Relaxed structures: WMoSn

Biaxial strain was applied to WMoSn in the (001) plane. Positive strain is tensile. Indices refer to the conventional cell of the ordered crystal (I4/mmm). The atoms and the rest of the lattice relaxed, so that the only stress is the imposed one.

WMoSn (I4/mmm), relaxed in HSE12s:
{"group": "I4/mmm", "cell": {"a": 3.183, "c": 21.778}, "sites": [["Mo", "4e", 0, 0, 0.3527], ["Sn", "4e", 0, 0, 0.065], ["W", "4e", 0, 0, 0.2121]]}

WMoSn (I4/mmm), -1% biaxial strain in the (001) plane, relaxed in r2SCAN:
{"group": "I4/mmm", "cell": {"a": 3.164, "c": 22.115}, "sites": [["Mo", "4e", 0, 0, 0.3529], ["Sn", "4e", 0, 0, 0.0646], ["W", "4e", 0, 0, 0.2127]]}

WMoSn (I4/mmm), -1% biaxial strain in the (001) plane, relaxed in PBEsol:
{"group": "I4/mmm", "cell": {"a": 3.142, "c": 22.072}, "sites": [["Mo", "4e", 0, 0, 0.3529], ["Sn", "4e", 0, 0, 0.0643], ["W", "4e", 0, 0, 0.2129]]}

WMoSn (I4/mmm), -1% biaxial strain in the (001) plane, relaxed in HSE06:
{"group": "I4/mmm", "cell": {"a": 3.155, "c": 21.972}, "sites": [["Mo", "4e", 0, 0, 0.3528], ["Sn", "4e", 0, 0, 0.0646], ["W", "4e", 0, 0, 0.2122]]}

WMoSn (I4/mmm), -1% biaxial strain in the (001) plane, relaxed in HSE12s:
{"group": "I4/mmm", "cell": {"a": 3.151, "c": 21.937}, "sites": [["Mo", "4e", 0, 0, 0.3528], ["Sn", "4e", 0, 0, 0.0646], ["W", "4e", 0, 0, 0.2122]]}

WMoSn (I4/mmm), -0.5% biaxial strain in the (001) plane, relaxed in r2SCAN:
{"group": "I4/mmm", "cell": {"a": 3.18, "c": 22.026}, "sites": [["Mo", "4e", 0, 0, 0.3529], ["Sn", "4e", 0, 0, 0.0648], ["W", "4e", 0, 0, 0.2126]]}

WMoSn (I4/mmm), -0.5% biaxial strain in the (001) plane, relaxed in PBEsol:
{"group": "I4/mmm", "cell": {"a": 3.158, "c": 21.982}, "sites": [["Mo", "4e", 0, 0, 0.3528], ["Sn", "4e", 0, 0, 0.0646], ["W", "4e", 0, 0, 0.2128]]}

WMoSn (I4/mmm), -0.5% biaxial strain in the (001) plane, relaxed in HSE06:
{"group": "I4/mmm", "cell": {"a": 3.171, "c": 21.884}, "sites": [["Mo", "4e", 0, 0, 0.3528], ["Sn", "4e", 0, 0, 0.0648], ["W", "4e", 0, 0, 0.2121]]}

WMoSn (I4/mmm), -0.5% biaxial strain in the (001) plane, relaxed in HSE12s:
{"group": "I4/mmm", "cell": {"a": 3.167, "c": 21.851}, "sites": [["Mo", "4e", 0, 0, 0.3527], ["Sn", "4e", 0, 0, 0.0648], ["W", "4e", 0, 0, 0.2121]]}

WMoSn (I4/mmm), +0.5% biaxial strain in the (001) plane, relaxed in r2SCAN:
{"group": "I4/mmm", "cell": {"a": 3.212, "c": 21.86}, "sites": [["Mo", "4e", 0, 0, 0.3529], ["Sn", "4e", 0, 0, 0.0653], ["W", "4e", 0, 0, 0.2125]]}

WMoSn (I4/mmm), +0.5% biaxial strain in the (001) plane, relaxed in PBEsol:
{"group": "I4/mmm", "cell": {"a": 3.19, "c": 21.796}, "sites": [["Mo", "4e", 0, 0, 0.3528], ["Sn", "4e", 0, 0, 0.0651], ["W", "4e", 0, 0, 0.2127]]}

WMoSn (I4/mmm), +0.5% biaxial strain in the (001) plane, relaxed in HSE06:
{"group": "I4/mmm", "cell": {"a": 3.203, "c": 21.733}, "sites": [["Mo", "4e", 0, 0, 0.3528], ["Sn", "4e", 0, 0, 0.0652], ["W", "4e", 0, 0, 0.2121]]}

WMoSn (I4/mmm), +0.5% biaxial strain in the (001) plane, relaxed in HSE12s:
{"group": "I4/mmm", "cell": {"a": 3.199, "c": 21.702}, "sites": [["Mo", "4e", 0, 0, 0.3527], ["Sn", "4e", 0, 0, 0.0653], ["W", "4e", 0, 0, 0.212]]}

WMoSn (I4/mmm), +1% biaxial strain in the (001) plane, relaxed in r2SCAN:
{"group": "I4/mmm", "cell": {"a": 3.228, "c": 21.782}, "sites": [["Mo", "4e", 0, 0, 0.3529], ["Sn", "4e", 0, 0, 0.0655], ["W", "4e", 0, 0, 0.2125]]}

WMoSn (I4/mmm), +1% biaxial strain in the (001) plane, relaxed in PBEsol:
{"group": "I4/mmm", "cell": {"a": 3.206, "c": 21.709}, "sites": [["Mo", "4e", 0, 0, 0.3528], ["Sn", "4e", 0, 0, 0.0653], ["W", "4e", 0, 0, 0.2127]]}

WMoSn (I4/mmm), +1% biaxial strain in the (001) plane, relaxed in HSE06:
{"group": "I4/mmm", "cell": {"a": 3.219, "c": 21.661}, "sites": [["Mo", "4e", 0, 0, 0.3528], ["Sn", "4e", 0, 0, 0.0654], ["W", "4e", 0, 0, 0.2121]]}

WMoSn (I4/mmm), +1% biaxial strain in the (001) plane, relaxed in HSE12s:
{"group": "I4/mmm", "cell": {"a": 3.215, "c": 21.63}, "sites": [["Mo", "4e", 0, 0, 0.3527], ["Sn", "4e", 0, 0, 0.0655], ["W", "4e", 0, 0, 0.212]]}

WMoSn (I4/mmm), +1% biaxial strain in the (001) plane, other dimensions held, relaxed in r2SCAN:
{"group": "I4/mmm", "cell": {"a": 3.228, "c": 21.941}, "sites": [["Mo", "4e", 0, 0, 0.3525], ["Sn", "4e", 0, 0, 0.0656], ["W", "4e", 0, 0, 0.2126]]}

WMoSn (I4/mmm), +1% biaxial strain in the (001) plane, other dimensions held, relaxed in PBEsol:
{"group": "I4/mmm", "cell": {"a": 3.206, "c": 21.888}, "sites": [["Mo", "4e", 0, 0, 0.3524], ["Sn", "4e", 0, 0, 0.0655], ["W", "4e", 0, 0, 0.2128]]}

WMoSn (I4/mmm), +1% biaxial strain in the (001) plane, other dimensions held, relaxed in HSE06:
{"group": "I4/mmm", "cell": {"a": 3.219, "c": 21.81}, "sites": [["Mo", "4e", 0, 0, 0.3524], ["Sn", "4e", 0, 0, 0.0655], ["W", "4e", 0, 0, 0.2121]]}

WMoSn (I4/mmm), +1% biaxial strain in the (001) plane, other dimensions held, relaxed in HSE12s:
{"group": "I4/mmm", "cell": {"a": 3.215, "c": 21.775}, "sites": [["Mo", "4e", 0, 0, 0.3524], ["Sn", "4e", 0, 0, 0.0656], ["W", "4e", 0, 0, 0.2121]]}
